Relaxed structures: RbMgCl3

In RbMgCl3, one Mg atom in 7 was replaced by Cu, Sb or Pb. All runs used one cell of 35 atoms, in which the atoms and the lattice relaxed.

RbMgCl3 (Pm-3m), relaxed in r2SCAN:
{"group": "Pm-3m", "cell": {"a": 5.005}, "sites": [["Cl", "3c", 0, 0.5, 0.5], ["Mg", "1b", 0.5, 0.5, 0.5], ["Rb", "1a", 0, 0, 0]]}

Cu substituting for Mg in RbMgCl3 (Pm-3m), 1 in 7, spin-polarized, relaxed in r2SCAN:
{"group": "R-3", "cell": {"a": 18.669, "c": 8.644}, "sites": [["Cl", "9e", 0, 0.5, 0], ["Cl", "18f", 0.024, 0.1172, 0.3363], ["Cl", "18f", 0.0241, 0.6189, 0.3334], ["Cl", "18f", 0.0712, 0.8574, 0.0002], ["Cu", "3b", 0, 0, 0.5], ["Mg", "18f", 0.0474, 0.2377, 0.1671], ["Rb", "3a", 0, 0, 0], ["Rb", "18f", 0.0474, 0.2365, 0.6656]]}

Cu substituting for Mg in RbMgCl3 (Pm-3m), 1 in 7, spin-polarized, relaxed in PBEsol:
{"group": "R-3", "cell": {"a": 18.544, "c": 8.587}, "sites": [["Cl", "9e", 0, 0.5, 0], ["Cl", "18f", 0.0242, 0.6188, 0.3331], ["Cl", "18f", 0.0244, 0.1169, 0.3371], ["Cl", "18f", 0.0712, 0.8576, 0.0001], ["Cu", "3b", 0, 0, 0.5], ["Mg", "18f", 0.0473, 0.2374, 0.1676], ["Rb", "3a", 0, 0, 0], ["Rb", "18f", 0.0474, 0.2361, 0.6653]]}

Cu substituting for Mg in RbMgCl3 (Pm-3m), 1 in 7, spin-polarized, relaxed in r2SCAN+rVV10:
{"group": "R-3", "cell": {"a": 18.543, "c": 8.585}, "sites": [["Cl", "9e", 0, 0.5, 0], ["Cl", "18f", 0.0238, 0.1171, 0.3362], ["Cl", "18f", 0.024, 0.6189, 0.3334], ["Cl", "18f", 0.0712, 0.8574, 0.0002], ["Cu", "3b", 0, 0, 0.5], ["Mg", "18f", 0.0474, 0.2376, 0.1673], ["Rb", "3a", 0, 0, 0], ["Rb", "18f", 0.0474, 0.2366, 0.6656]]}

Sb substituting for Mg in RbMgCl3 (Pm-3m), 1 in 7, spin-polarized, relaxed in r2SCAN:
{"group": "R-3", "cell": {"a": 18.911, "c": 8.94}, "sites": [["Cl", "9e", 0, 0.5, 0], ["Cl", "18f", 0.0262, 0.1241, 0.305], ["Cl", "18f", 0.0263, 0.6224, 0.3305], ["Cl", "18f", 0.0742, 0.8526, 0.997], ["Mg", "18f", 0.0505, 0.244, 0.1577], ["Rb", "3a", 0, 0, 0], ["Rb", "18f", 0.0471, 0.238, 0.6707], ["Sb", "3b", 0, 0, 0.5]]}

Sb substituting for Mg in RbMgCl3 (Pm-3m), 1 in 7, spin-polarized, relaxed in PBEsol:
{"group": "R-3", "cell": {"a": 18.917, "c": 8.77}, "sites": [["Cl", "9e", 0, 0.5, 0], ["Cl", "18f", 0.0239, 0.6211, 0.3365], ["Cl", "18f", 0.025, 0.1272, 0.319], ["Cl", "18f", 0.0729, 0.8551, 0.9987], ["Mg", "18f", 0.0501, 0.2436, 0.1575], ["Rb", "3a", 0, 0, 0], ["Rb", "18f", 0.0476, 0.2394, 0.6681], ["Sb", "3b", 0, 0, 0.5]]}

Sb substituting for Mg in RbMgCl3 (Pm-3m), 1 in 7, spin-polarized, relaxed in r2SCAN+rVV10:
{"group": "R-3", "cell": {"a": 18.779, "c": 8.881}, "sites": [["Cl", "9e", 0, 0.5, 0], ["Cl", "18f", 0.0265, 0.124, 0.3042], ["Cl", "18f", 0.0268, 0.6227, 0.3302], ["Cl", "18f", 0.0742, 0.8525, 0.9967], ["Mg", "18f", 0.0505, 0.2441, 0.1574], ["Rb", "3a", 0, 0, 0], ["Rb", "18f", 0.0471, 0.2376, 0.6703], ["Sb", "3b", 0, 0, 0.5]]}

Pb substituting for Mg in RbMgCl3 (Pm-3m), 1 in 7, relaxed in r2SCAN:
{"group": "R-3", "cell": {"a": 19.071, "c": 8.839}, "sites": [["Cl", "9e", 0, 0.5, 0], ["Cl", "18f", 0.0232, 0.6211, 0.3355], ["Cl", "18f", 0.0247, 0.1286, 0.3159], ["Cl", "18f", 0.0735, 0.8549, 0.9986], ["Mg", "18f", 0.0501, 0.2435, 0.158], ["Pb", "3b", 0, 0, 0.5], ["Rb", "3a", 0, 0, 0], ["Rb", "18f", 0.0477, 0.2402, 0.6689]]}

Pb substituting for Mg in RbMgCl3 (Pm-3m), 1 in 7, relaxed in PBEsol:
{"group": "R-3", "cell": {"a": 18.948, "c": 8.788}, "sites": [["Cl", "9e", 0, 0.5, 0], ["Cl", "18f", 0.0235, 0.6213, 0.3358], ["Cl", "18f", 0.0245, 0.1281, 0.3156], ["Cl", "18f", 0.0734, 0.8546, 0.9986], ["Mg", "18f", 0.0502, 0.2436, 0.1578], ["Pb", "3b", 0, 0, 0.5], ["Rb", "3a", 0, 0, 0], ["Rb", "18f", 0.0477, 0.2405, 0.6694]]}

Pb substituting for Mg in RbMgCl3 (Pm-3m), 1 in 7, relaxed in r2SCAN+rVV10:
{"group": "R-3", "cell": {"a": 18.935, "c": 8.777}, "sites": [["Cl", "9e", 0, 0.5, 0], ["Cl", "18f", 0.0235, 0.6212, 0.336], ["Cl", "18f", 0.0248, 0.1286, 0.3158], ["Cl", "18f", 0.0734, 0.8548, 0.9986], ["Mg", "18f", 0.0501, 0.2437, 0.1576], ["Pb", "3b", 0, 0, 0.5], ["Rb", "3a", 0, 0, 0], ["Rb", "18f", 0.0476, 0.2397, 0.6685]]}
